Computed properties of Cs3NaMoWO8 (P3m1)

Cs3NaMoWO8 was built from Cs3NaMo2O8 (P-3m1) by replacing 50% of the Mo by W in an ordered pattern.

How was it computed?
The geometry is from HSE06 (our DFT code, 420 eV cutoff) under symmetry constraints. Values from r2SCAN (our DFT code) and the machine-learned potential PET-OMAD-S follow a separate relaxation.

Computing times, on virtual CPUs of a shared AMD EPYC server
Method | k-points | One run
HSE06 (our DFT code) | 5×5×3 | 68 s on 4 CPUs
r2SCAN (our DFT code) | 5×5×3 | 59 s on 1 CPU
SCAN (GPAW) | 5×5×3 | not given
MGGAC (VASP) | 5×5×3 | not given
LC-ωPBE (our DFT code) | 3×3×2 | 1.9 min on 1 CPU
PET-OMAD-S | n/a | under 1 s on 1 CPU
One run is the wall time to compute the 14-atom cell from scratch, at fixed geometry with those k-points, plus any analysis of its bands, orbitals and charges, which differs between methods. Semilocal runs correct the energies, forces and stresses of LC-ωPBE (our DFT code) for a coarse k-mesh, and a single run's time leaves them out.

Spin-orbit coupling is left out of the properties listed below, though the crystal holds W.

What does the calculation predict?
Method | Band gap (eV) | Formation energy (eV/atom) | Volume per atom (Å³) | Bulk modulus (GPa)
HSE06 | 6.36 | −2.142 | 21.17 | n/a
r2SCAN | 5.08 | −2.319 | 20.56 | n/a
PET-OMAD-S | n/a | n/a | 20.15 | 25

In HSE06 the gap is nearly direct. LC-ωPBE typically makes a semiconductor's gap 4.5 eV too wide. The hybrid LC-ωPBE in our DFT code disagrees on the band gap, giving 12.07 eV.

What is known of its stability?
At 0 K, HSE06 finds no imaginary vibration at the zone centre.

Where are the atoms?
data_Cs3NaMoWO8
_symmetry_space_group_name_H-M 'P3m1'
_symmetry_Int_Tables_number 156
_cell_length_a 6.422
_cell_length_b 6.422
_cell_length_c 8.298
_cell_angle_alpha 90
_cell_angle_beta 90
_cell_angle_gamma 120
loop_
_atom_site_label
_atom_site_fract_x
_atom_site_fract_y
_atom_site_fract_z
O1 0.3333 0.6667 0.9752
O2 0.6667 0.3333 0.0262
O3 0.1831 0.3662 0.689
O4 0.3689 0.1844 0.3099
Na1 0 0 0.5032
W1 0.3333 0.6667 0.7632
Mo1 0.6667 0.3333 0.2361
Cs1 0 0 0.0023
Cs2 0.3333 0.6667 0.3245
Cs3 0.6667 0.3333 0.6728